Crystal record: MgHg2STeSe (Cm)

MgHg2STeSe was modelled from PbCd2STe2 (P3m1; itself made from CdTe by substitution) by replacing Cd by Hg, then replacing Pb by Mg, then replacing 50% of the Te by Se in an ordered pattern.

The geometry is from PBEsol (VASP, 450 eV cutoff) under symmetry constraints. Single-point runs followed with the hybrid HSE06 (VASP). Values from the machine-learned potential MACE-MPA-0 follow a separate relaxation.

Computing times, on virtual CPUs of a shared Intel Xeon server
Method | k-points | One run
PBEsol (VASP) | 5×5×5 | 4.1 min on 2 CPUs
r2SCAN (VASP) | 5×5×5 | 3.5 min on 8 CPUs
r2SCAN-L (VASP) | 5×5×5 | 5.1 min on 8 CPUs
HSE06 (VASP) | 3×3×3 | 5.5 min on 16 CPUs
MACE-MPA-0 | n/a | under 1 s on 1 CPU
One run is the wall time to compute the 12-atom cell from scratch, at fixed geometry with those k-points, plus any analysis of its bands, orbitals and charges, which differs between methods.

Spin-orbit coupling is left out of the properties listed below, though the crystal holds Hg and Te. The formation energy's elemental references include the S8 molecule.

data_MgHg2STeSe
_symmetry_space_group_name_H-M 'Cm'
_symmetry_Int_Tables_number 8
_cell_length_a 22.386
_cell_length_b 4.342
_cell_length_c 7.458
_cell_angle_alpha 90
_cell_angle_beta 109.14
_cell_angle_gamma 90
loop_
_atom_site_label
_atom_site_fract_x
_atom_site_fract_y
_atom_site_fract_z
S1 0.5339 0 0.8643
S2 0.036 0 0.3719
Hg1 0.6552 0 0.9919
Hg2 0.1571 0 0.4952
Hg3 0.323 0 0.9919
Hg4 0.8467 0 0.5033
Se1 0.3837 0 0.3692
Te1 0.8819 0 0.892
Se2 0.1996 0 0.8716
Te2 0.7119 0 0.3796
Mg1 0.0144 0 0.0164
Mg2 0.5066 0 0.5027

Property | PBEsol | HSE06 | MACE-MPA-0
Band gap (eV) | 0.00 | 0.62 | n/a
Formation energy (eV/atom) | −0.502 | n/a | −0.510
Volume per atom (Å³) | 28.53 | n/a | 30.26
Bulk modulus (GPa) | n/a | n/a | 34

It has no band gap in PBEsol.

At 0 K, MACE-MPA-0 finds no imaginary vibration in a supercell of 24 atoms.